Crystal record: ZrPtGe2 (Pmc21)

ZrPtGe2 was derived from ZrNiGe2 (Pmc21; itself made from NiGe by substitution) by replacing Ni by Pt.

Method
The geometry is from PBEsol (VASP, 500 eV cutoff) under symmetry constraints. Values from the machine-learned potential PET-OMat-S follow a separate relaxation.

Computing times, on virtual CPUs of a shared server
Method | k-points | One run
PBEsol (VASP) | 11×5×6 | 2.8 min on 2 CPUs
revTPSS (VASP) | 11×5×6 | 3.8 min on 16 CPUs
PET-OMat-S | n/a | under 1 s on 1 CPU
One run is the wall time to compute the 8-atom cell from scratch, at fixed geometry with those k-points, plus any analysis of its bands, orbitals and charges, which differs between methods.

The density of states is a broadened average over interpolated bands, and can be 20% or more from the value at the Fermi level itself.

Structure
The crystal is orthorhombic (Pmc21). Its primitive cell in extended XYZ format, in Å:
8
Lattice="3.1839 0 0 0 6.8242 0 0 0 6.4659" pbc="T T T"
Pt 1.592 2.933 3.18
Pt 1.592 3.892 6.413
Ge 1.592 5.26 2.073
Ge 0 4.575 4.428
Ge 1.592 1.565 5.306
Ge 0 2.249 1.195
Zr 0 0.415 3.25
Zr 0 6.409 0.018

Stability
At 0 K, PET-OMat-S finds it unstable, with imaginary vibration in a supercell of 16 atoms (down to 30i cm⁻¹).

Properties
Formation energy (eV/atom): PBEsol gives −0.550, PET-OMat-S gives −0.506
Volume per atom (Å³): PBEsol gives 17.56, PET-OMat-S gives 18.35
Bulk modulus (GPa): PET-OMat-S gives 118
Density of states at E_F (states/eV per atom): PBEsol gives 0.49

It has no band gap in PBEsol, and the states at the Fermi level are mainly Zr d and Pt d.